WAuNi2 (I-4m2)

This crystal was derived from WPtNi2 (I-4m2) by replacing Pt by Au.

How was it computed?
The geometry is from r2SCAN (our DFT code, 500 eV cutoff) under symmetry constraints. Values from the hybrid HSE06 (our DFT code) and PBEsol (our DFT code) follow a separate relaxation.

Computing times, on virtual CPUs of a shared AMD EPYC server
Method | k-points | One run
r2SCAN (our DFT code) | 15×15×15 | 1.9 min on 1 CPU
r2SCAN (VASP) | 15×15×15 | not given
PBEsol (our DFT code) | 15×15×15 | 81 s on 1 CPU
r2SCAN+rVV10 (our DFT code) | 15×15×15 | 79 s on 1 CPU
HSE06 (our DFT code) | 12×12×12 | 88 s on 8 CPUs
RPA@r2SCAN (VASP) | n/a | not given
One run is the wall time to compute the 4-atom cell from scratch, at fixed geometry with those k-points, plus any analysis of its bands, orbitals and charges, which differs between methods. The RPA's time for a cell covers about twenty starts of its program, on the primitive cell and several k-meshes, which count as one run.

The properties listed below are for a state with no moment on Ni. HSE06 tends to make a metal's bands too wide and its moments too large, so a GGA is often nearer to measurement. The density of states is a broadened average over interpolated bands, and can be 20% or more from the value at the Fermi level itself.

Where are the atoms?
data_WAuNi2
_symmetry_space_group_name_H-M 'I-4m2'
_symmetry_Int_Tables_number 119
_cell_length_a 3.652
_cell_length_b 3.652
_cell_length_c 7.979
_cell_angle_alpha 90
_cell_angle_beta 90
_cell_angle_gamma 90
loop_
_atom_site_label
_atom_site_fract_x
_atom_site_fract_y
_atom_site_fract_z
Ni1 0 0 0.5
Ni2 0.5 0 0.25
W1 0 0 0
Au1 0 0.5 0.25

What does the calculation predict?
Property | r2SCAN | HSE06 | PBEsol
Formation energy (eV/atom) | 0.238 | 0.345 | 0.149
Volume per atom (Å³) | 13.30 | 13.21 | 13.14
Bulk modulus (GPa) | n/a | n/a | 257
Density of states at E_F (states/eV per atom) | 0.71 | 0.51 | 0.79
Shear modulus (GPa) | n/a | n/a | 75
Highest phonon at Γ (cm⁻¹) | 249 | 252 | 250

It has no band gap in r2SCAN, and the states at the Fermi level are mainly W d and Ni d. It has none in HSE06 either.

What is known of its stability?
At 0 K, r2SCAN finds no imaginary vibration at the zone centre. In r2SCAN it is unstable against its elements. The RPA's numerical error is about 5 meV per atom in a crystal with a clear gap and 15 in one without, or at times three times that, so it doesn't resolve smaller differences. Its formation energies count from magnetic elements whose own energies can be 0.1 to 0.2 eV per atom off. In RPA@r2SCAN (VASP), at the r2SCAN geometry, this crystal's formation energy from the elements is 0.221 eV/atom.